Relaxed structures: ZrTiPd2Si4

In ZrTiPd2Si4, every Ti atom was replaced by V, Nb or Hf. Each began in the structure of ZrTiPd2Si4, and the atoms and the lattice relaxed within its symmetry.

ZrTiPd2Si4 (Pm), relaxed in WC (SIESTA):
{"group": "Pm", "cell": {"a": 4.871, "b": 3.727, "c": 6.777, "beta": 90.24}, "sites": [["Pd", "1a", 0.6296, 0, 0.332], ["Pd", "1a", 0.8748, 0, 0.8219], ["Si", "1a", 0.1485, 0, 0.4627], ["Si", "1a", 0.3572, 0, 0.9371], ["Si", "1b", 0.6521, 0.5, 0.0416], ["Si", "1b", 0.8401, 0.5, 0.5553], ["Ti", "1b", 0.3583, 0.5, 0.6734], ["Zr", "1b", 0.1393, 0.5, 0.1759]]}

ZrVPd2Si4 (Pmmm), unstable to distortion according to a learned potential, relaxed in r2SCAN (VASP):
{"group": "Pmmm", "cell": {"a": 4.165, "b": 4.185, "c": 6.641}, "sites": [["Pd", "1a", 0, 0, 0], ["Pd", "1c", 0, 0, 0.5], ["Si", "2r", 0, 0.5, 0.2204], ["Si", "2s", 0.5, 0, 0.2206], ["V", "1f", 0.5, 0.5, 0], ["Zr", "1h", 0.5, 0.5, 0.5]]}

ZrVPd2Si4 (Pmmm), unstable to distortion according to a learned potential, relaxed in WC (SIESTA):
{"group": "Pmmm", "cell": {"a": 4.149, "b": 4.173, "c": 6.64}, "sites": [["Pd", "1a", 0, 0, 0], ["Pd", "1c", 0, 0, 0.5], ["Si", "2r", 0, 0.5, 0.2241], ["Si", "2s", 0.5, 0, 0.2244], ["V", "1f", 0.5, 0.5, 0], ["Zr", "1h", 0.5, 0.5, 0.5]]}

ZrNbPd2Si4 (Pm), relaxed in r2SCAN (VASP):
{"group": "Pm", "cell": {"a": 4.857, "b": 3.654, "c": 7.193, "beta": 90.63}, "sites": [["Nb", "1b", 0.353, 0.5, 0.6708], ["Pd", "1a", 0.654, 0, 0.3542], ["Pd", "1a", 0.8522, 0, 0.8305], ["Si", "1a", 0.1597, 0, 0.4491], ["Si", "1a", 0.3447, 0, 0.9313], ["Si", "1b", 0.6461, 0.5, 0.0372], ["Si", "1b", 0.848, 0.5, 0.5559], ["Zr", "1b", 0.1424, 0.5, 0.171]]}

ZrNbPd2Si4 (Pm), relaxed in WC (SIESTA):
{"group": "Pm", "cell": {"a": 4.853, "b": 3.676, "c": 7.03, "beta": 91.19}, "sites": [["Nb", "1b", 0.3531, 0.5, 0.677], ["Pd", "1a", 0.6511, 0, 0.335], ["Pd", "1a", 0.8524, 0, 0.8252], ["Si", "1a", 0.1616, 0, 0.4525], ["Si", "1a", 0.3425, 0, 0.9373], ["Si", "1b", 0.6519, 0.5, 0.0425], ["Si", "1b", 0.8413, 0.5, 0.5547], ["Zr", "1b", 0.1459, 0.5, 0.1758]]}

ZrHfPd2Si4 (Pm), relaxed in r2SCAN (VASP) (doubtful: it relaxed to a cell whose proportions differ from the given one's by over 8%):
{"group": "Pm", "cell": {"a": 4.936, "b": 3.635, "c": 7.359, "beta": 90.24}, "sites": [["Hf", "1b", 0.3617, 0.5, 0.334], ["Pd", "1a", 0.641, 0, 0.6458], ["Pd", "1a", 0.8607, 0, 0.1534], ["Si", "1a", 0.1484, 0, 0.5599], ["Si", "1a", 0.3525, 0, 0.0648], ["Si", "1b", 0.6423, 0.5, 0.9566], ["Si", "1b", 0.8571, 0.5, 0.4515], ["Zr", "1b", 0.1363, 0.5, 0.8341]]}

ZrHfPd2Si4 (Pm), relaxed in WC (SIESTA):
{"group": "Pm", "cell": {"a": 4.948, "b": 3.714, "c": 6.994, "beta": 90.15}, "sites": [["Hf", "1b", 0.3605, 0.5, 0.3284], ["Pd", "1a", 0.6323, 0, 0.6663], ["Pd", "1a", 0.8693, 0, 0.168], ["Si", "1a", 0.145, 0, 0.5528], ["Si", "1a", 0.3559, 0, 0.0564], ["Si", "1b", 0.6504, 0.5, 0.9503], ["Si", "1b", 0.8484, 0.5, 0.4487], ["Zr", "1b", 0.1382, 0.5, 0.829]]}
